Relaxed structures from a DFT study of C on Be's site in BeO (P63mc)

They can include metastable forms and reference structures, such as a clean host or a free molecule. Learned potentials proposed many of the starting structures, and made any amorphous part.

A periodic cell (Be51CO52, charge -1, atomic moments summing to 0.7 μB), relaxed in r2SCAN:
104
Lattice="6.7271 6.991 0 -2.6908 9.3213 0 4.0363 2.3303 8.741" pbc="T T T"
Be 0.021 6.139 0.038
Be 2.698 6.18 0.027
Be 1.326 8.514 0.006
Be 2.645 10.853 0.018
Be 5.223 10.864 0.022
Be 1.404 13.186 0.023
Be 4.044 13.202 0.013
C 0.467 2.499 0.294
Be 1.569 3.796 0.256
O 6.756 8.687 1.578
O 0.018 6.21 1.694
O 2.728 6.244 1.689
O 5.404 6.225 1.668
O 1.345 8.542 1.672
O -1.339 8.556 1.662
O 4.04 8.563 1.659
O 0.019 10.893 1.678
O 2.692 10.877 1.679
O 5.381 10.902 1.671
O 1.397 13.204 1.691
O 4.057 13.213 1.672
O 1.491 3.995 1.871
Be 5.381 7.79 2.11
Be -1.319 10.121 2.15
Be 4.067 5.443 2.209
Be 0 7.775 2.199
Be 2.708 7.788 2.196
Be 1.347 10.093 2.199
Be 4.043 10.101 2.203
Be 6.785 10.212 2.225
Be 2.722 12.424 2.213
Be 5.391 12.442 2.215
Be 4.05 14.775 2.194
Be 2.763 3.112 2.281
Be 1.396 5.508 2.275
O 5.404 7.765 3.816
O 8.063 7.775 3.821
O 1.352 10.081 3.849
O 4.054 10.082 3.849
O 2.722 3.085 3.899
O 4.047 5.431 3.865
O 1.354 5.472 3.904
O 0.002 7.77 3.852
O 2.711 7.765 3.854
O 6.741 10.107 3.871
O 2.713 12.412 3.855
O 5.393 12.424 3.859
O 4.042 14.752 3.851
Be 1.366 3.89 4.41
Be 4.059 3.857 4.413
Be 2.701 6.215 4.41
Be 5.392 6.202 4.393
Be 1.356 8.533 4.386
Be 4.061 8.53 4.387
Be 6.729 8.541 4.389
Be 0.006 10.854 4.398
Be 2.703 10.851 4.385
Be 5.387 10.87 4.402
Be 4.047 13.197 4.398
Be 6.724 13.212 4.411
Be 5.382 15.538 4.378
O 4.052 3.819 6.024
O 2.676 6.191 6.039
O 1.352 8.513 6.03
O 4.051 8.491 6.044
O 6.718 8.502 6.049
O 2.697 10.806 6.004
O 5.371 10.85 6.043
O 8.059 10.859 6.038
O 4.048 13.192 6.02
O 6.707 13.2 6.043
O 5.385 15.525 6.022
O 6.731 17.814 6.021
O 5.363 6.157 6.07
Be 3.979 5.335 6.55
Be 2.693 7.734 6.578
Be 5.379 7.696 6.62
Be 8.084 7.746 6.589
Be 1.35 10.072 6.574
Be 4.035 10.052 6.587
Be 6.72 10.068 6.583
Be 9.414 10.056 6.635
Be 2.71 12.365 6.597
Be 5.365 12.408 6.594
Be 8.038 12.402 6.578
Be 4.053 14.73 6.587
Be 6.729 14.745 6.576
O 3.586 5.205 8.122
O 2.886 12.244 8.121
O 6.854 5.421 8.216
O 2.684 7.731 8.231
O 8.062 7.708 8.235
O 4.053 9.994 8.232
O 6.673 10.047 8.221
O 9.228 9.957 8.17
O 5.393 12.397 8.231
O 7.96 12.412 8.22
O 6.756 14.741 8.228
O 8.075 17.054 8.216
O 5.387 7.648 8.284
Be 9.415 8.551 8.732
Be 8.064 10.822 8.718
Be 2.703 10.851 8.724
Be 3.978 13.181 8.729

A periodic cell (Be51CO52, charge -1, atomic moments summing to 0.7 μB), relaxed in r2SCAN:
104
Lattice="6.7271 6.991 0 -2.6908 9.3213 0 4.0363 2.3303 8.741" pbc="T T T"
Be -1.372 8.452 0.046
Be 3.99 13.227 0.002
Be 1.204 3.384 0.068
Be 0.031 10.909 0.065
C 0.684 1.735 0.341
O 0.003 6.193 1.647
O 4.064 8.548 1.643
O 5.405 10.855 1.638
O 1.352 3.856 1.685
O 4.032 3.868 1.657
O 2.703 6.216 1.65
O 5.387 6.186 1.652
O 6.854 8.428 1.664
O -1.321 8.498 1.684
O 1.356 8.532 1.659
O 0.067 10.84 1.72
O 2.711 10.867 1.656
O 4.023 13.192 1.664
Be 1.354 5.416 2.137
Be 5.373 7.721 2.127
Be 2.702 3.099 2.217
Be 4.032 5.426 2.171
Be 0.026 7.724 2.189
Be 2.711 7.764 2.164
Be 1.397 10.074 2.211
Be 4.059 10.092 2.171
Be 6.744 10.126 2.207
Be 2.686 12.418 2.194
Be 5.386 12.418 2.171
Be 4.038 14.734 2.197
Be -1.236 10.013 2.276
O 1.333 5.434 3.807
O 4.037 5.44 3.823
O 0.014 7.757 3.838
O 2.701 7.777 3.811
O 5.405 7.774 3.789
O 4.042 10.099 3.833
O 6.725 10.084 3.83
O 5.377 12.419 3.835
O 4.046 14.746 3.836
O 2.698 3.102 3.857
O 8.096 7.747 3.87
O 1.365 10.09 3.855
O 2.682 12.426 3.852
Be 2.671 6.223 4.333
Be 1.348 3.891 4.369
Be 4.03 3.899 4.397
Be 5.393 6.223 4.352
Be 1.357 8.538 4.38
Be 4.046 8.541 4.361
Be 6.733 8.538 4.386
Be 0.019 10.875 4.405
Be 2.697 10.873 4.385
Be 5.378 10.87 4.377
Be 4.029 13.197 4.379
Be 6.726 13.196 4.368
Be 5.392 15.513 4.392
O 2.625 6.252 5.936
O 4.033 3.917 6.041
O 5.41 6.242 5.957
O 9.42 8.546 6.023
O 1.327 8.558 6.017
O 4.021 8.554 6.002
O 6.735 8.561 6.008
O 2.678 10.896 6.04
O 5.367 10.879 6.02
O 8.056 10.897 5.996
O 4.006 13.196 6.035
O 6.695 13.208 6.016
O 5.378 15.532 6.019
Be 4.003 5.537 6.512
Be 8.062 12.442 6.539
Be 2.676 3.131 6.612
Be 2.677 7.778 6.56
Be 5.376 7.773 6.603
Be 8.065 7.777 6.562
Be 1.328 10.105 6.57
Be 4.026 10.097 6.566
Be 6.728 10.111 6.567
Be 2.639 12.449 6.565
Be 5.361 12.43 6.572
Be 4.018 14.774 6.553
Be 6.715 14.761 6.56
O 3.95 5.903 7.971
O 6.751 5.418 8.178
O 8.051 7.747 8.2
O 2.614 7.872 8.205
O 5.4 7.938 8.169
O 9.271 10.02 8.157
O 4.014 10.123 8.209
O 6.709 10.145 8.204
O 5.377 12.432 8.222
O 8.056 12.456 8.185
O 6.701 14.764 8.208
O 8.038 17.094 8.217
O 2.684 12.332 8.319
Be 4.051 8.528 8.709
Be 6.708 8.562 8.716
Be 9.382 8.576 8.714
Be 5.374 10.874 8.739
Be 8.102 10.879 8.704
Be 6.73 13.21 8.733
Be 9.4 13.277 8.679
Be 5.345 15.546 8.73

A periodic cell (Be51CO52, charge -4), relaxed in r2SCAN:
104
Lattice="6.7271 6.991 0 -2.6908 9.3213 0 4.0363 2.3303 8.741" pbc="T T T"
Be 0.013 6.19 0.006
Be 2.727 6.248 0.008
Be 4.057 8.532 0.002
Be -0.033 10.831 0.003
Be 2.674 10.863 0.001
Be 1.348 13.184 0.011
Be 4.021 13.252 0.003
Be -0.002 2.973 1.313
O 1.417 3.936 1.645
O 0 10.859 1.649
O 2.676 10.858 1.643
O 4.035 13.215 1.647
O 4.046 3.864 1.66
O 0.003 6.196 1.671
O 2.709 6.231 1.678
O 5.372 6.189 1.68
O -1.345 8.511 1.67
O 1.337 8.536 1.663
O 4.025 8.557 1.67
O 5.3 10.924 1.666
O 6.725 8.51 1.829
Be 2.644 3.082 2.176
Be 1.348 5.411 2.203
Be 4.044 5.422 2.202
Be -0.012 7.757 2.186
Be 2.702 7.78 2.194
Be 5.416 7.792 2.168
Be -1.389 10.111 2.175
Be 1.329 10.099 2.194
Be 4.055 10.099 2.211
Be 2.712 12.405 2.164
Be 5.381 12.404 2.208
Be 4.031 14.761 2.187
O 2.629 3.062 3.761
O 1.346 5.447 3.847
O -0.003 7.751 3.84
O 2.692 7.768 3.839
O 1.345 10.08 3.823
O 4.052 10.075 3.846
O 2.752 12.383 3.75
O 4.026 14.742 3.837
O 4.03 5.396 3.858
O 5.359 7.745 3.859
O 8.072 7.724 3.852
O 5.379 12.434 3.86
O 6.728 10.115 4.04
Be 4.024 3.735 4.296
Be 6.738 8.579 4.329
Be 1.336 3.85 4.387
Be 2.69 6.203 4.375
Be 5.377 6.209 4.376
Be 1.339 8.545 4.382
Be 4.053 8.539 4.389
Be 5.412 10.847 4.391
Be -0.012 10.858 4.434
Be 2.688 10.854 4.44
Be 4.006 13.182 4.388
Be 6.72 13.189 4.383
Be 5.37 15.531 4.382
O 4.039 3.262 5.689
O 2.651 6.3 5.99
O 5.43 6.286 5.997
O 1.315 8.491 6.014
O 4.072 8.499 6.042
O 2.728 10.626 5.994
O 8.133 10.94 6.05
O 3.986 13.229 6.021
O 6.694 13.198 6.024
O 5.357 15.48 6.022
O 6.682 17.644 5.996
O 6.759 8.553 6.056
O 5.37 10.882 6.068
Be 1.332 10.105 6.536
Be 8.082 7.739 6.571
Be 2.663 7.82 6.572
Be 5.444 7.813 6.581
Be 4.033 10.073 6.585
Be 6.786 10.12 6.551
Be 5.316 12.42 6.577
Be 8.071 12.451 6.561
Be 6.707 14.746 6.557
Be 4.023 14.752 6.561
Be 4.037 5.885 6.7
Be 2.885 3.426 6.761
Be 2.479 12.741 6.762
O 4.033 4.541 7.331
O 6.785 5.414 8.198
O 8.048 7.704 8.236
O 5.449 7.844 8.225
O 2.637 7.86 8.213
O 4.061 10.039 8.237
O 9.191 9.954 8.206
O 6.698 10.121 8.225
O 2.906 12.267 8.189
O 5.409 12.426 8.216
O 8.014 12.447 8.195
O 6.729 14.756 8.216
O 8.052 17.094 8.216
C 4.033 5.578 8.356
Be 5.483 6.254 8.73
Be 9.401 8.561 8.73
Be 2.695 10.876 8.724
Be 5.367 10.868 8.733
Be 9.316 13.254 8.734

A periodic cell (Be111CO112, charge +2), relaxed in r2SCAN:
224
Lattice="-1.3454 11.6517 -4.3705 -9.4179 6.991 4.3705 9.4179 -2.3303 8.741" pbc="T T T"
O -1.344 8.541 -2.714
O -2.689 10.871 -2.719
O -0.002 10.871 -2.719
O -4.039 13.208 -2.719
Be -1.345 10.075 -2.159
Be -2.767 12.384 -2.182
O -2.68 12.434 -0.573
O 0 2.894 -0.47
O -1.332 5.399 -0.526
O -2.688 7.76 -0.529
O 0 7.754 -0.528
O -4.033 10.099 -0.532
O -1.344 10.093 -0.532
O 1.343 10.096 -0.531
O -5.38 12.43 -0.532
O -6.733 14.764 -0.529
C 0 1.554 0.003
Be -1.426 3.901 0.041
Be -2.698 6.215 0.006
Be 0 6.208 0.012
Be -4.035 8.541 0.006
Be -1.344 8.534 0.01
Be 1.345 8.538 0.008
Be -5.38 10.875 0.003
Be -2.688 10.867 0.004
Be 0 10.867 0.005
Be 2.692 10.872 0.007
Be -6.73 13.207 0.006
Be -4.041 13.21 0.003
Be -8.076 15.528 0.006
Be -5.391 15.541 0.009
Be -9.442 17.786 0.042
O 0 1.552 1.436
O -2.692 10.877 1.645
O 0.002 10.879 1.645
O -4.035 13.202 1.645
O -1.346 13.204 1.635
O -4.039 3.885 1.656
O -1.35 3.883 1.651
O 1.349 3.884 1.651
O -5.388 6.217 1.656
O -2.694 6.213 1.653
O 0 6.212 1.657
O 2.692 6.215 1.652
O -6.746 8.541 1.667
O -4.045 8.544 1.657
O -1.348 8.545 1.655
O 1.346 8.545 1.655
O 4.042 8.547 1.655
O -8.084 10.86 1.667
O -5.387 10.872 1.654
O 2.7 10.874 1.657
O -9.418 13.198 1.658
O -6.732 13.198 1.658
O -8.074 15.534 1.654
O -5.384 15.532 1.655
Be 1.422 0.732 2.189
Be -2.711 3.118 2.21
Be 2.711 3.119 2.21
Be 0 3.196 2.188
Be -4.043 5.443 2.192
Be 4.043 5.445 2.19
Be -1.352 5.463 2.198
Be 1.352 5.463 2.198
Be -5.384 7.765 2.184
Be -2.694 7.772 2.189
Be 0 7.775 2.191
Be 2.693 7.773 2.188
Be -6.72 10.102 2.179
Be -4.034 10.099 2.185
Be -1.344 10.099 2.186
Be 1.348 10.099 2.186
Be 4.038 10.094 2.183
Be -8.076 12.427 2.185
Be -5.38 12.428 2.186
Be -2.69 12.428 2.185
Be 0 12.428 2.186
Be -9.416 14.75 2.193
Be -6.726 14.753 2.189
Be -4.036 14.756 2.183
Be -8.054 17.07 2.2
O 1.335 0.782 3.797
O 4.033 0.776 3.839
O -2.696 3.11 3.838
O 0 3.094 3.796
O 2.694 3.109 3.837
O 5.382 3.107 3.841
O -4.05 5.443 3.841
O -1.349 5.435 3.837
O 1.348 5.437 3.837
O 4.043 5.445 3.839
O -6.754 5.467 3.844
O -5.423 7.775 3.843
O -2.7 7.767 3.838
O 0.002 7.768 3.839
O 2.703 7.774 3.839
O 5.409 7.799 3.843
O -6.721 10.102 3.846
O -4.035 10.098 3.838
O -1.343 10.099 3.835
O 1.354 10.1 3.837
O 4.076 10.106 3.843
O -8.085 12.39 3.844
O -5.38 12.43 3.839
O -2.689 12.43 3.834
O -0.001 12.429 3.835
O -6.73 14.751 3.84
O -4.034 14.759 3.838
O -8.257 7.873 3.901
Be 0 1.553 4.367
Be 2.696 1.558 4.373
Be 5.381 1.556 4.373
Be -1.353 3.886 4.371
Be 1.352 3.887 4.37
Be 4.044 3.889 4.377
Be -5.387 6.217 4.382
Be -2.698 6.217 4.374
Be 0 6.218 4.372
Be 2.696 6.219 4.373
Be 5.385 6.208 4.375
Be -4.031 8.549 4.373
Be -1.346 8.547 4.37
Be 1.348 8.546 4.371
Be 4.04 8.547 4.38
Be 6.752 8.466 4.411
Be -6.672 8.605 4.411
Be -7.992 10.893 4.411
Be -5.352 10.892 4.377
Be -2.683 10.876 4.371
Be 0.001 10.874 4.37
Be 2.684 10.879 4.373
Be -6.72 13.208 4.375
Be -4.03 13.208 4.372
Be -1.345 13.201 4.369
Be 1.338 13.206 4.372
Be -5.382 15.533 4.371
O 6.745 -0.78 6.037
O 5.386 1.55 6.026
O 2.689 1.551 6.016
O -1.343 3.879 6.013
O 1.343 3.879 6.013
O 4.038 3.883 6.024
O 6.732 3.876 6.029
O -5.385 6.214 6.028
O -2.694 6.213 6.023
O 0 6.213 6.022
O 2.693 6.214 6.022
O 5.384 6.213 6.024
O -6.725 8.547 6.021
O -4.038 8.545 6.022
O -1.348 8.547 6.021
O 1.347 8.546 6.022
O 4.039 8.545 6.027
O -5.38 10.878 6.025
O -2.69 10.878 6.023
O 0.001 10.878 6.023
O 2.691 10.878 6.023
O -4.031 13.214 6.027
O -1.345 13.211 6.024
O 1.341 13.213 6.027
O -2.683 15.551 6.036
Be 6.719 0.78 6.55
Be 0 3.104 6.55
Be -1.348 5.435 6.542
Be 1.348 5.435 6.542
Be -0.001 7.773 6.543
Be -1.345 14.749 6.549
Be 4.034 0.775 6.556
Be 2.691 3.105 6.553
Be 5.381 3.107 6.558
Be 8.076 3.105 6.556
Be -4.033 5.433 6.559
Be 4.034 5.434 6.557
Be 6.727 5.429 6.563
Be 5.364 7.749 6.569
Be -5.357 7.76 6.569
Be -2.687 7.768 6.553
Be 2.686 7.765 6.554
Be -4.028 10.101 6.561
Be -1.345 10.1 6.555
Be 1.34 10.099 6.555
Be 4.011 10.091 6.568
Be -2.69 12.427 6.557
Be -0.001 12.426 6.556
Be 2.682 12.432 6.561
Be -4.037 14.762 6.554
O 4.034 0.777 8.21
O 6.72 0.78 8.217
O 0 3.106 8.206
O 2.688 3.107 8.208
O 5.38 3.107 8.212
O -4.037 5.436 8.212
O -1.349 5.434 8.201
O 1.349 5.434 8.201
O 4.036 5.439 8.212
O -2.692 7.767 8.211
O 0.001 7.771 8.203
O 2.692 7.768 8.212
O -1.345 10.096 8.213
O 1.347 10.097 8.212
O -2.69 12.428 8.212
O 0 12.427 8.212
O -1.345 14.751 8.217
O 8.258 -1.449 8.271
Be 5.352 1.569 8.748
Be -1.346 3.878 8.724
Be 1.345 3.878 8.724
Be 4.032 3.886 8.742
Be -2.696 6.215 8.726
Be 0 6.214 8.677
Be 2.696 6.216 8.726
Be -1.349 8.547 8.726
Be 1.35 8.548 8.726
Be -2.691 10.87 8.745
Be 0.001 10.87 8.743
Be -1.345 13.172 8.749
Be 6.671 -0.717 8.782
O 0 6.213 10.349
O 1.338 3.9 10.407
O -1.335 8.53 10.409
Be -1.327 5.447 10.818
Be 1.327 5.447 10.819
Be 0 7.745 10.819
Be 2.691 3.11 10.925

A periodic cell (Be111CO112), relaxed in r2SCAN:
224
Lattice="-1.3454 11.6517 -4.3705 -9.4179 6.991 4.3705 9.4179 -2.3303 8.741" pbc="T T T"
O -1.345 8.528 -2.713
O -2.716 10.825 -2.651
O 0.027 10.824 -2.652
O -4.02 13.203 -2.716
Be -2.74 12.371 -2.153
Be -1.345 10.063 -2.136
O 0.002 3.304 -0.596
O -1.37 5.494 -0.538
O -2.703 7.786 -0.527
O 0.005 7.784 -0.529
O -4.048 10.097 -0.516
O -1.345 10.093 -0.507
O 1.361 10.096 -0.514
O -5.376 12.433 -0.538
O -2.688 12.428 -0.54
O -6.729 14.77 -0.537
Be -1.311 3.913 -0.041
Be -2.701 6.232 0
Be 0.003 6.226 -0.012
Be -4.049 8.546 0.011
Be -1.346 8.538 0.013
Be 1.357 8.544 0.009
Be -5.388 10.879 0.006
Be -2.696 10.865 0.012
Be 0.008 10.862 0.012
Be -6.725 13.213 -0.003
Be -4.041 13.215 0.001
Be -8.082 15.544 0.002
Be -9.576 17.836 0.082
C 0 0.69 0.227
O 0.001 1.442 1.499
O -1.348 3.887 1.635
O 1.35 3.888 1.635
O 0.001 6.218 1.647
O -8.055 10.895 1.628
O -9.415 13.204 1.648
O -6.714 13.214 1.645
O -4.029 13.21 1.646
O -1.343 13.206 1.64
O -5.373 15.541 1.65
O -4.038 3.89 1.651
O -5.398 6.221 1.66
O -2.701 6.22 1.656
O 2.703 6.223 1.654
O -4.049 8.545 1.662
O -1.348 8.542 1.66
O 1.355 8.545 1.659
O -6.745 8.551 1.658
O 4.057 8.553 1.662
O -5.379 10.882 1.653
O -2.69 10.876 1.654
O 0.007 10.875 1.654
O 2.706 10.877 1.661
O -8.063 15.524 1.657
Be 0.001 3.146 2.09
Be 1.397 0.718 2.217
Be -2.689 3.121 2.181
Be 2.689 3.119 2.18
Be -4.048 5.446 2.188
Be -1.349 5.445 2.173
Be 1.351 5.447 2.172
Be 4.046 5.448 2.185
Be -5.402 7.773 2.193
Be -2.699 7.769 2.191
Be 0.005 7.769 2.186
Be 2.708 7.775 2.191
Be -6.734 10.117 2.184
Be -4.041 10.101 2.19
Be -1.343 10.097 2.188
Be 1.358 10.098 2.188
Be 4.06 10.105 2.193
Be -8.064 12.438 2.186
Be -5.377 12.436 2.186
Be -2.69 12.43 2.184
Be 0.004 12.428 2.183
Be -9.412 14.75 2.19
Be -6.715 14.758 2.187
Be -4.028 14.764 2.18
Be -8.048 17.061 2.207
O 1.343 0.774 3.83
O 4.034 0.776 3.836
O -2.694 3.113 3.828
O 0.001 3.08 3.771
O 2.692 3.107 3.828
O 5.376 3.1 3.832
O -4.055 5.449 3.838
O -1.347 5.437 3.827
O 1.348 5.438 3.826
O 4.044 5.444 3.835
O -5.43 7.782 3.845
O -2.704 7.771 3.839
O 0.005 7.771 3.835
O 2.714 7.778 3.839
O -8.178 7.888 3.834
O -6.72 10.127 3.834
O -4.038 10.102 3.838
O -1.341 10.1 3.834
O 1.364 10.101 3.835
O 4.087 10.116 3.845
O -5.367 12.444 3.837
O -2.687 12.43 3.829
O 0.007 12.428 3.829
O -8.046 12.483 3.831
O -6.707 14.777 3.841
O -4.023 14.768 3.834
O -6.772 5.459 3.856
O 5.432 7.79 3.858
Be -1.342 3.88 4.345
Be 1.343 3.88 4.345
Be -8.103 10.902 4.33
Be 4.049 -0.776 4.38
Be 0.001 1.553 4.365
Be 2.698 1.558 4.372
Be 5.382 1.553 4.37
Be -4.042 3.894 4.369
Be 4.039 3.889 4.367
Be -5.421 6.219 4.378
Be -2.699 6.216 4.366
Be 0.001 6.216 4.361
Be 2.698 6.22 4.365
Be 5.396 6.223 4.371
Be -4.053 8.549 4.369
Be -1.347 8.546 4.366
Be 1.359 8.547 4.367
Be -6.745 8.612 4.392
Be 4.08 8.552 4.377
Be -5.38 10.894 4.369
Be -2.689 10.875 4.367
Be 0.009 10.874 4.365
Be 2.71 10.882 4.369
Be -6.715 13.224 4.37
Be -4.025 13.216 4.372
Be -1.341 13.199 4.358
Be -5.366 15.544 4.377
Be 6.894 8.517 4.454
O 6.749 -0.769 6.029
O 2.691 1.553 6.017
O 5.378 1.556 6.019
O -1.337 3.883 6.002
O 1.339 3.881 6.002
O 4.029 3.883 6.018
O 6.717 3.885 6.019
O -5.379 6.213 6.031
O -2.689 6.216 6.015
O 0.001 6.216 6.011
O 2.69 6.214 6.015
O 5.374 6.203 6.026
O -6.741 8.54 6.026
O -4.042 8.544 6.018
O -1.348 8.545 6.012
O 1.35 8.546 6.014
O 4.038 8.546 6.029
O -5.38 10.88 6.021
O -2.692 10.871 6.015
O 0.006 10.871 6.012
O 2.699 10.881 6.018
O -4.023 13.217 6.026
O -1.342 13.186 5.996
O 1.339 13.215 6.025
O -2.672 15.557 6.026
Be 0.001 3.109 6.548
Be 2.686 3.109 6.549
Be -1.342 5.439 6.542
Be 1.345 5.438 6.542
Be 0.001 7.773 6.544
Be -1.343 10.098 6.549
Be 1.35 10.099 6.549
Be -1.343 14.727 6.534
Be 4.041 0.78 6.559
Be 6.737 0.796 6.553
Be 5.377 3.11 6.555
Be 8.069 3.115 6.557
Be -4.029 5.44 6.556
Be 4.03 5.433 6.555
Be 6.72 5.431 6.561
Be 5.359 7.741 6.577
Be -5.375 7.763 6.557
Be -2.69 7.769 6.55
Be 2.689 7.768 6.551
Be -4.037 10.098 6.552
Be 4.032 10.098 6.555
Be -2.688 12.421 6.552
Be 0.003 12.42 6.551
Be 2.688 12.439 6.555
Be -4.01 14.775 6.581
O 8.18 -1.427 8.203
O 4.038 0.784 8.209
O 6.724 0.808 8.203
O 0.003 3.108 8.201
O 2.683 3.112 8.204
O 5.37 3.121 8.208
O -4.024 5.445 8.211
O -1.341 5.442 8.195
O 1.344 5.44 8.195
O 4.026 5.44 8.21
O -2.692 7.77 8.2
O 0.002 7.78 8.187
O 2.692 7.769 8.201
O -1.345 10.097 8.196
O 1.356 10.099 8.195
O -2.698 12.397 8.204
O 0.012 12.398 8.204
O -1.343 14.613 8.153
Be 2.691 1.56 8.743
Be 5.382 1.572 8.739
Be -1.337 3.892 8.738
Be 1.343 3.89 8.737
Be 4.025 3.889 8.746
Be -2.681 6.222 8.736
Be 0.002 6.236 8.715
Be 2.685 6.22 8.735
Be -1.345 8.551 8.735
Be 1.349 8.551 8.736
Be -2.697 10.86 8.74
Be 0.009 10.86 8.739
Be -1.343 13.131 8.735
Be 6.748 -0.706 8.762
O 1.332 3.905 10.396
O 0.003 6.251 10.352
O -1.358 8.564 10.369
Be 2.669 3.122 10.949
Be -1.3 5.48 10.877
Be 1.305 5.479 10.876
Be 0.002 7.817 10.964
